Relaxed structures: SiC

One point defect at a time was put into strained SiC: C vacancy; Si vacancy; Li interstitial. The perfect cell has 36 atoms. Its lattice was held, and the atoms relaxed.

A neutral C vacancy in SiC (P63mc), under +1.5% of biaxial strain in the (0001) plane, 36-atom cell, spin-polarized, relaxed in PBE (GPAW):
{"group": "R3m", "cell": {"a": 9.408, "c": 15.211}, "sites": [["C", "3a", 0, 0, 0.5965], ["C", "3a", 0, 0, 0.9309], ["C", "9b", 0.2218, 0.1109, 0.0976], ["C", "9b", 0.2218, 0.1109, 0.7637], ["C", "9b", 0.2219, 0.1109, 0.4286], ["C", "18c", 0.0005, 0.3324, 0.5972], ["Si", "3a", 0, 0, 0.0567], ["Si", "3a", 0, 0, 0.3848], ["Si", "3a", 0, 0, 0.7223], ["Si", "9b", 0.2213, 0.1106, 0.8892], ["Si", "9b", 0.2215, 0.1107, 0.5555], ["Si", "9b", 0.2216, 0.1108, 0.2242], ["Si", "18c", 0.0004, 0.3328, 0.7227]]}

A neutral Si vacancy in SiC (P63mc), under +1.5% of biaxial strain in the (0001) plane, 36-atom cell, relaxed in PBE (GPAW):
{"group": "R3m", "cell": {"a": 9.408, "c": 15.211}, "sites": [["C", "3a", 0, 0, 0.2532], ["C", "3a", 0, 0, 0.5946], ["C", "3a", 0, 0, 0.9308], ["C", "9b", 0.2083, 0.4166, 0.1001], ["C", "9b", 0.2215, 0.1107, 0.7634], ["C", "9b", 0.222, 0.4441, 0.7642], ["C", "18c", 0.0012, 0.3336, 0.597], ["Si", "3a", 0, 0, 0.0573], ["Si", "3a", 0, 0, 0.7217], ["Si", "9b", 0.2216, 0.4433, 0.2218], ["Si", "9b", 0.2217, 0.1109, 0.8894], ["Si", "9b", 0.2219, 0.4438, 0.8914], ["Si", "18c", 0.002, 0.3341, 0.3883]]}
